Crystal record: ScNiZnAl (F-43m)

ScNiZnAl was built from ScCuZnAl (F-43m) by replacing Cu by Ni.

Structure relaxed by r2SCAN in our DFT code. Also run on that structure: RPA@r2SCAN (VASP). Relaxed separately: the hybrid HSE06 (our DFT code) and PBEsol (our DFT code).

Computing times, on virtual CPUs of a shared Intel Xeon server
Method | k-points | One run
r2SCAN (our DFT code) | 11×11×11 | 32 s on 1 CPU
PBEsol (our DFT code) | 11×11×11 | 22 s on 1 CPU
r2SCAN+rVV10 (our DFT code) | 11×11×11 | 27 s on 1 CPU
mBEEF (VASP) | 11×11×11 | not given
HSE06 (our DFT code) | 9×9×9 | 37 s on 4 CPUs
HSE12 (our DFT code) | 9×9×9 | 53 s on 4 CPUs
RPA@r2SCAN (VASP) | n/a | not given
One run is the wall time to compute the 4-atom cell from scratch, at fixed geometry with those k-points, plus any analysis of its bands, orbitals and charges, which differs between methods. The RPA's time for a cell covers about twenty starts of its program, on the primitive cell and several k-meshes, which count as one run.

The properties listed below are for a state with no moment on Ni. The RPA's numerical error is about 5 meV per atom in a crystal with a clear gap and 15 in one without, or at times three times that, so it doesn't resolve smaller differences. Its formation energies count from magnetic elements whose own energies can be 0.1 to 0.2 eV per atom off. The Fermi velocity is from interpolated bands, which at times puts it 10 to 20% too low. HSE06 tends to make a metal's bands too wide and its moments too large, so a GGA is often nearer to measurement. The density of states is a broadened average over interpolated bands, and can be 20% or more from the value at the Fermi level itself.

The crystal is cubic (F-43m). Its primitive cell in POSCAR format:
ScNiZnAl
1.0
0 3.0813 3.0813
3.0813 0 3.0813
3.0813 3.0813 0
Al Sc Ni Zn
1 1 1 1
Direct
0.5 0.5 0.5
0 0 0
0.75 0.75 0.75
0.25 0.25 0.25

At 0 K, PBEsol finds no imaginary vibration at the zone centre.

Property | r2SCAN | HSE06 | PBEsol | RPA@r2SCAN
Formation energy (eV/atom) | −0.511 | −0.506 | −0.505 | −0.471
Volume per atom (Å³) | 14.63 | 14.83 | 14.42 | n/a
Bulk modulus (GPa) | 120 | 113 | 120 | n/a
Density of states at E_F (states/eV per atom) | 0.45 | 0.35 | 0.48 | n/a
Shear modulus (GPa) | 54 | 49 | 51 | n/a
Debye temperature from elasticity (K) | 423 | 405 | 413 | n/a
Highest phonon at Γ (cm⁻¹) | n/a | 285 | 288 | n/a
Mean Fermi velocity (10⁵ m/s) | 4.5 | 5.8 | 4.3 | n/a

It has no band gap in r2SCAN, and the states at the Fermi level are mainly Sc d and Ni d. It has none in HSE06 or HSE12 either.